Relaxed structures: Cu3SbS4

Hydrostatic pressure was applied to Cu3SbS4. The atoms and the lattice relaxed at each pressure.

Cu3SbS4 (I-42m), at 4 GPa, relaxed in PBEsol (our DFT code):
{"group": "I-42m", "cell": {"a": 5.262, "c": 10.476}, "sites": [["Cu", "2b", 0, 0, 0.5], ["Cu", "4d", 0, 0.5, 0.25], ["S", "8i", 0.2329, 0.2329, 0.3661], ["Sb", "2a", 0, 0, 0]]}

Cu3SbS4 (I-42m), at 4 GPa, relaxed in PBE (VASP):
{"group": "I-42m", "cell": {"a": 5.343, "c": 10.656}, "sites": [["Cu", "2b", 0, 0, 0.5], ["Cu", "4d", 0, 0.5, 0.25], ["S", "8i", 0.2351, 0.2351, 0.3671], ["Sb", "2a", 0, 0, 0]]}

Cu3SbS4 (I-42m), at 4 GPa, relaxed in r2SCAN (our DFT code):
{"group": "I-42m", "cell": {"a": 5.288, "c": 10.576}, "sites": [["Cu", "2b", 0, 0, 0.5], ["Cu", "4d", 0, 0.5, 0.25], ["S", "8i", 0.2373, 0.2373, 0.368], ["Sb", "2a", 0, 0, 0]]}

Cu3SbS4 (I-42m), at 8 GPa, relaxed in PBEsol (our DFT code):
{"group": "I-42m", "cell": {"a": 5.198, "c": 10.347}, "sites": [["Cu", "2b", 0, 0, 0.5], ["Cu", "4d", 0, 0.5, 0.25], ["S", "8i", 0.2328, 0.2328, 0.366], ["Sb", "2a", 0, 0, 0]]}

Cu3SbS4 (I-42m), at 8 GPa, relaxed in PBE (VASP):
{"group": "I-42m", "cell": {"a": 5.27, "c": 10.508}, "sites": [["Cu", "2b", 0, 0, 0.5], ["Cu", "4d", 0, 0.5, 0.25], ["S", "8i", 0.2347, 0.2347, 0.3669], ["Sb", "2a", 0, 0, 0]]}

Cu3SbS4 (I-42m), at 8 GPa, relaxed in r2SCAN (our DFT code):
{"group": "I-42m", "cell": {"a": 5.221, "c": 10.441}, "sites": [["Cu", "2b", 0, 0, 0.5], ["Cu", "4d", 0, 0.5, 0.25], ["S", "8i", 0.2368, 0.2368, 0.3678], ["Sb", "2a", 0, 0, 0]]}

Cu3SbS4 (I-42m), at 12 GPa, relaxed in PBEsol (our DFT code):
{"group": "I-42m", "cell": {"a": 5.145, "c": 10.232}, "sites": [["Cu", "2b", 0, 0, 0.5], ["Cu", "4d", 0, 0.5, 0.25], ["S", "8i", 0.2326, 0.2326, 0.366], ["Sb", "2a", 0, 0, 0]]}

Cu3SbS4 (I-42m), at 12 GPa, relaxed in PBE (VASP):
{"group": "I-42m", "cell": {"a": 5.209, "c": 10.383}, "sites": [["Cu", "2b", 0, 0, 0.5], ["Cu", "4d", 0, 0.5, 0.25], ["S", "8i", 0.2344, 0.2344, 0.3667], ["Sb", "2a", 0, 0, 0]]}

Cu3SbS4 (I-42m), at 12 GPa, relaxed in r2SCAN (our DFT code):
{"group": "I-42m", "cell": {"a": 5.165, "c": 10.328}, "sites": [["Cu", "2b", 0, 0, 0.5], ["Cu", "4d", 0, 0.5, 0.25], ["S", "8i", 0.2362, 0.2362, 0.3676], ["Sb", "2a", 0, 0, 0]]}
